Relaxed structures: Ca2Pt4Zn3Sn

One point defect at a time was put into Ca2Pt4Zn3Sn: Ca vacancy; Zn vacancy (8-fold site). The perfect cell has 30 atoms. Its lattice was held, and the atoms relaxed.

A neutral Ca vacancy in Ca2Pt4Zn3Sn (P-4m2), 30-atom cell, relaxed in r2SCAN:
29
Lattice="4.2335 4.2335 0 -8.467 4.2335 0 0 0 10.7697" pbc="T T T"
Pt -4.235 4.231 0.04
Pt -2.118 6.348 0.041
Zn -2.047 4.16 1.383
Zn 2.116 4.23 1.407
Zn -6.422 4.301 1.384
Ca -4.231 6.343 2.439
Ca -0.006 6.35 2.44
Pt -6.241 4.174 3.844
Pt -2.229 4.29 3.843
Pt 2.117 4.229 3.859
Zn -2.127 2.117 5.339
Sn -0.047 4.195 5.283
Sn -8.421 4.267 5.285
Zn -6.341 6.344 5.343
Zn -2.117 6.349 5.426
Sn -4.234 4.233 5.503
Pt -0.003 2.116 6.867
Pt 0.012 6.272 6.932
Pt -4.245 6.425 6.932
Ca 2.115 4.231 8.27
Ca -6.353 4.23 8.352
Ca -2.114 4.231 8.354
Zn -0.001 2.113 9.334
Zn 0.004 6.343 9.415
Zn -4.24 6.353 9.415
Pt -0.028 0.02 10.739
Pt -2.095 2.085 10.737
Pt 2.092 2.141 10.736
Pt 0.027 4.207 10.738

A neutral Ca vacancy in Ca2Pt4Zn3Sn (P-4m2), 30-atom cell, relaxed in PBEsol:
29
Lattice="4.1785 4.1785 0 -8.3569 4.1785 0 0 0 10.8565" pbc="T T T"
Pt -4.18 4.176 0.045
Pt -2.09 6.266 0.049
Zn -2.016 4.098 1.417
Zn 2.088 4.176 1.426
Zn -6.344 4.254 1.418
Ca -4.173 6.265 2.46
Ca -0.008 6.265 2.458
Pt -6.137 4.117 3.866
Pt -2.222 4.234 3.865
Pt 2.09 4.177 3.87
Sn -0.054 4.137 5.314
Sn -8.304 4.215 5.317
Zn -2.108 2.084 5.384
Zn -6.249 6.268 5.384
Zn -2.09 6.265 5.474
Sn -4.179 4.175 5.574
Pt -0.001 2.088 6.931
Pt 0.011 6.17 7.004
Pt -4.19 6.358 7.004
Ca 2.088 4.176 8.338
Ca -6.27 4.178 8.421
Ca -2.089 4.173 8.422
Zn -0.001 2.087 9.388
Zn -4.177 6.265 9.473
Zn -0.004 6.265 9.473
Pt -0.025 0.02 10.82
Pt -2.069 2.061 10.816
Pt 2.067 2.112 10.817
Pt 0.023 4.154 10.82

A neutral Zn vacancy (8-fold site) in Ca2Pt4Zn3Sn (P-4m2), 30-atom cell, relaxed in r2SCAN:
{"group": "C222", "cell": {"a": 5.987, "b": 17.961, "c": 10.77}, "sites": [["Ca", "4k", 0.25, 0.25, 0.7651], ["Ca", "8l", 0.2484, 0.418, 0.2297], ["Pt", "2a", 0, 0, 0], ["Pt", "2b", 0, 0.5, 0], ["Pt", "4g", 0, 0.1696, 0], ["Pt", "4g", 0, 0.3306, 0], ["Pt", "4k", 0.25, 0.25, 0.3634], ["Pt", "8l", 0.2376, 0.0846, 0.6483], ["Sn", "2d", 0, 0, 0.5], ["Sn", "4h", 0, 0.3411, 0.5], ["Zn", "4h", 0, 0.167, 0.5], ["Zn", "4k", 0.25, 0.25, 0.1341], ["Zn", "8l", 0.2496, 0.0847, 0.8763]]}

A neutral Zn vacancy (8-fold site) in Ca2Pt4Zn3Sn (P-4m2), 30-atom cell, relaxed in PBEsol:
{"group": "C222", "cell": {"a": 5.909, "b": 17.728, "c": 10.857}, "sites": [["Ca", "4k", 0.25, 0.25, 0.7647], ["Ca", "8l", 0.2486, 0.4179, 0.2292], ["Pt", "2a", 0, 0, 0], ["Pt", "2b", 0, 0.5, 0], ["Pt", "4g", 0, 0.1695, 0], ["Pt", "4g", 0, 0.3307, 0], ["Pt", "4k", 0.25, 0.25, 0.3621], ["Pt", "8l", 0.2375, 0.0844, 0.6494], ["Sn", "2d", 0, 0, 0.5], ["Sn", "4h", 0, 0.3417, 0.5], ["Zn", "4h", 0, 0.167, 0.5], ["Zn", "4k", 0.25, 0.25, 0.1354], ["Zn", "8l", 0.2497, 0.0847, 0.8745]]}
